Relaxed structures: ZrSnS4

In ZrSnS4, one S atom in 24 (site 3 of 8) was replaced by N or I. All runs used one cell of 36 atoms, in which the atoms and the lattice relaxed.

N substituting for S (site 3 of 8) in ZrSnS4 (P3m1), 1 in 24, spin-polarized, relaxed in PBE+D3(BJ) (VASP):
{"group": "P31m", "cell": {"a": 6.305, "c": 23.162}, "sites": [["N", "1a", 0, 0, 0.0233], ["S", "1a", 0, 0, 0.2465], ["S", "1a", 0, 0, 0.5008], ["S", "1a", 0, 0, 0.7505], ["S", "2b", "1/3", "2/3", 0.2467], ["S", "2b", "1/3", "2/3", 0.5008], ["S", "2b", "1/3", "2/3", 0.7506], ["S", "2b", "1/3", "2/3", 0.9945], ["S", "3c", 0, 0.3333, 0.6267], ["S", "3c", 0, 0.3414, 0.1231], ["S", "3c", 0, 0.6667, 0.3751], ["S", "3c", 0, 0.6676, 0.8765], ["Sn", "3c", 0, 0.3333, 0.3108], ["Sn", "3c", 0, 0.6757, 0.0585], ["Zr", "3c", 0, 0.3334, 0.8135], ["Zr", "3c", 0, 0.6667, 0.5638]]}

I substituting for S (site 3 of 8) in ZrSnS4 (P3m1), 1 in 24, spin-polarized, relaxed in PBE+D3(BJ) (VASP):
{"group": "P31m", "cell": {"a": 6.355, "c": 23.65}, "sites": [["I", "1a", 0, 0, 0.9843], ["S", "1a", 0, 0, 0.2532], ["S", "1a", 0, 0, 0.5007], ["S", "1a", 0, 0, 0.7446], ["S", "2b", "1/3", "2/3", 0.0052], ["S", "2b", "1/3", "2/3", 0.253], ["S", "2b", "1/3", "2/3", 0.5007], ["S", "2b", "1/3", "2/3", 0.7445], ["S", "3c", 0, 0.3253, 0.1317], ["S", "3c", 0, 0.3333, 0.623], ["S", "3c", 0, 0.6654, 0.8671], ["S", "3c", 0, 0.6666, 0.3782], ["Sn", "3c", 0, 0.3334, 0.3159], ["Sn", "3c", 0, 0.6506, 0.0703], ["Zr", "3c", 0, 0.3332, 0.8054], ["Zr", "3c", 0, 0.6667, 0.5619]]}
